Orthorhombic W3Cr3Ga2 from first principles

This crystal was derived from V3Cr3Ga2 (Pmm2; itself made from V3Ga by substitution) by replacing V by W.

How was it computed?
PBE: plane-wave DFT (GPAW), gave the structure
PET-OMat-S: machine-learned potential, relaxed for itself

Computing times, on virtual CPUs of a shared server
Method | k-points | One run
PBE (GPAW) | 9×9×9 | 1.8 min on 8 CPUs
r2SCAN (VASP) | 9×9×9 | not given
PET-OMat-S | n/a | under 1 s on 1 CPU
One run is the wall time to compute the 8-atom cell from scratch, at fixed geometry with those k-points, plus any analysis of its bands, orbitals and charges, which differs between methods.

The density of states is a broadened average over interpolated bands, and can be 20% or more from the value at the Fermi level itself. The properties listed below are for a state with no moment on Cr.

Where are the atoms?
The crystal is orthorhombic, Pmm2 (No. 25), with a = 4.751 Å, b = 4.944 Å, c = 4.799 Å. Its sites are W 2g (0, 0.250, 0.495), 1c (1/2, 0, 0.247); Cr 2f (0.252, 1/2, 0.007), 1c (1/2, 0, 0.748); Ga 1d (1/2, 1/2, 0.514), 1a (0, 0, 0.988).

What is known of its stability?
At 0 K, PET-OMat-S finds no imaginary vibration in a supercell of 64 atoms. In PBE it is unstable against its elements.

What does the calculation predict?
Formation energy (eV/atom): PBE gives 0.079, PET-OMat-S gives 0.121
Volume per atom (Å³): PBE gives 14.09, PET-OMat-S gives 14.11
Bulk modulus (GPa): PET-OMat-S gives 203
Density of states at E_F (states/eV per atom): PBE gives 0.63

It has no band gap in PBE, and the states at the Fermi level are mainly Cr d and W d.